Relaxed structures: HfZrCSb

One point defect at a time was put into HfZrCSb: Sb vacancy; Hf vacancy; C interstitial. The perfect cell has 32 atoms. Its lattice was held, and the atoms relaxed.

HfZrCSb (P63mc), relaxed in PBEsol (VASP):
{"group": "P6_3mc", "cell": {"a": 3.387, "c": 13.859}, "sites": [["C", "2a", 0, 0, 0.4166], ["Hf", "2b", "1/3", "2/3", 0.0005], ["Sb", "2b", "1/3", "2/3", 0.6623], ["Zr", "2b", "1/3", "2/3", 0.3263]]}

A neutral Sb vacancy in HfZrCSb (P63mc), 32-atom cell, relaxed in r2SCAN (VASP):
{"group": "P3m1", "cell": {"a": 6.877, "c": 13.804}, "sites": [["C", "1b", "1/3", "2/3", 0.4221], ["C", "1b", "1/3", "2/3", 0.9123], ["C", "3d", 0.3359, 0.1679, 0.9153], ["C", "3d", 0.3361, 0.168, 0.4189], ["Hf", "1a", 0, 0, 0.9989], ["Hf", "1c", "2/3", "1/3", 0.5008], ["Hf", "3d", 0.001, 0.5005, 0.9995], ["Hf", "3d", 0.165, 0.33, 0.5016], ["Sb", "1c", "2/3", "1/3", 0.1619], ["Sb", "3d", 0.0012, 0.5006, 0.6621], ["Sb", "3d", 0.1661, 0.3321, 0.1618], ["Zr", "1a", 0, 0, 0.3276], ["Zr", "1c", "2/3", "1/3", 0.8258], ["Zr", "3d", 0.0007, 0.5004, 0.3272], ["Zr", "3d", 0.1651, 0.3302, 0.8249]]}

A neutral Sb vacancy in HfZrCSb (P63mc), 32-atom cell, relaxed in PBEsol (VASP):
{"group": "P3m1", "cell": {"a": 6.774, "c": 13.859}, "sites": [["C", "1b", "1/3", "2/3", 0.4214], ["C", "1b", "1/3", "2/3", 0.912], ["C", "3d", 0.3348, 0.1674, 0.9151], ["C", "3d", 0.3349, 0.1675, 0.4181], ["Hf", "1a", 0, 0, 0.9993], ["Hf", "1c", "2/3", "1/3", 0.5007], ["Hf", "3d", 0.0008, 0.5004, 0.9994], ["Hf", "3d", 0.1648, 0.3296, 0.5016], ["Sb", "1c", "2/3", "1/3", 0.1623], ["Sb", "3d", 0.0012, 0.5006, 0.6624], ["Sb", "3d", 0.1662, 0.3323, 0.1622], ["Zr", "1a", 0, 0, 0.3274], ["Zr", "1c", "2/3", "1/3", 0.826], ["Zr", "3d", 0.0005, 0.5003, 0.3274], ["Zr", "3d", 0.1651, 0.3301, 0.8253]]}

A neutral Hf vacancy in HfZrCSb (P63mc), 32-atom cell, relaxed in r2SCAN (VASP):
{"group": "P3m1", "cell": {"a": 6.877, "c": 13.804}, "sites": [["C", "1b", "1/3", "2/3", 0.4182], ["C", "1b", "1/3", "2/3", 0.9204], ["C", "3d", 0.3354, 0.1677, 0.4173], ["C", "3d", 0.354, 0.177, 0.9113], ["Hf", "1c", "2/3", "1/3", 0.5023], ["Hf", "3d", 0.1662, 0.3324, 0.5007], ["Hf", "3d", 0.5029, 0.0058, 0.9996], ["Sb", "1a", 0, 0, 0.6631], ["Sb", "1c", "2/3", "1/3", 0.1598], ["Sb", "3d", 0.0064, 0.5032, 0.6629], ["Sb", "3d", 0.1625, 0.3249, 0.161], ["Zr", "1a", 0, 0, 0.3267], ["Zr", "1c", "2/3", "1/3", 0.8195], ["Zr", "3d", 0.0015, 0.5007, 0.3271], ["Zr", "3d", 0.1613, 0.3225, 0.8318]]}

A neutral Hf vacancy in HfZrCSb (P63mc), 32-atom cell, relaxed in PBEsol (VASP):
{"group": "P3m1", "cell": {"a": 6.774, "c": 13.859}, "sites": [["C", "1b", "1/3", "2/3", 0.4175], ["C", "1b", "1/3", "2/3", 0.9197], ["C", "3d", 0.335, 0.1675, 0.4166], ["C", "3d", 0.351, 0.1755, 0.9119], ["Hf", "1c", "2/3", "1/3", 0.5018], ["Hf", "3d", 0.1664, 0.3327, 0.5005], ["Hf", "3d", 0.5027, 0.0054, 0.9994], ["Sb", "1a", 0, 0, 0.6634], ["Sb", "1c", "2/3", "1/3", 0.1605], ["Sb", "3d", 0.0052, 0.5026, 0.6633], ["Sb", "3d", 0.1624, 0.3249, 0.1608], ["Zr", "1a", 0, 0, 0.3268], ["Zr", "1c", "2/3", "1/3", 0.8205], ["Zr", "3d", 0.0012, 0.5006, 0.3273], ["Zr", "3d", 0.162, 0.324, 0.8317]]}

A neutral C interstitial in HfZrCSb (P63mc), 32-atom cell, relaxed in r2SCAN (VASP):
33
Lattice="6.8772 0 0 -3.4386 5.9558 0 0 0 13.8039" pbc="T T T"
Hf 0 1.979 0.039
Hf 3.439 2.288 0.165
Sb 0 4.009 2.227
Sb 1.703 1.028 2.258
Sb 5.174 1.028 2.258
Sb 3.439 4.129 2.306
Zr 0 2.005 4.5
Zr 3.439 1.998 4.48
Zr -1.711 4.974 4.511
Zr 1.711 4.974 4.511
C 0 0 5.754
C -1.72 2.98 5.756
C 1.72 2.98 5.756
C 0 5.954 5.756
Hf 1.726 0.985 6.895
Hf 5.151 0.985 6.895
Hf 0 3.961 6.927
Hf 3.439 3.957 6.909
Sb 0 1.828 9.071
Sb 3.439 1.949 9.146
Sb -1.731 4.934 9.118
Sb 1.731 4.934 9.118
Zr 0 3.675 11.25
Zr 1.768 0.968 11.43
Zr 5.109 0.968 11.43
Zr 3.439 3.974 11.369
C 0 5.454 12.192
C 0 0 12.665
C -1.716 2.979 12.661
C 1.716 2.979 12.661
C 3.439 0.478 13.114
Hf -1.686 4.978 13.791
Hf 1.686 4.978 13.791

A neutral C interstitial in HfZrCSb (P63mc), 32-atom cell, relaxed in PBEsol (VASP):
33
Lattice="6.7739 0 0 -3.3869 5.8664 0 0 0 13.8591" pbc="T T T"
Hf 0 1.957 0.036
Hf 3.387 2.27 0.168
Sb 0 3.948 2.248
Sb 1.684 1.018 2.271
Sb 5.09 1.018 2.271
Sb 3.387 4.077 2.322
Zr 0 1.973 4.524
Zr 3.387 1.969 4.507
Zr -1.685 4.899 4.537
Zr 1.685 4.899 4.537
C 0 0 5.77
C -1.694 2.935 5.772
C 1.694 2.935 5.772
C 0 5.865 5.773
Hf 1.701 0.969 6.919
Hf 5.073 0.969 6.919
Hf 3.387 3.898 6.934
Hf 0 3.899 6.95
Sb 0 1.79 9.11
Sb 3.387 1.921 9.18
Sb -1.699 4.855 9.16
Sb 1.699 4.855 9.16
Zr 0 3.603 11.293
Zr 3.387 3.908 11.42
Zr 1.74 0.949 11.477
Zr 5.034 0.949 11.477
C 0 5.377 12.221
C 0 0.001 12.708
C -1.691 2.934 12.705
C 1.691 2.934 12.705
C 3.387 0.468 13.17
Hf -1.659 4.909 13.847
Hf 1.659 4.909 13.847
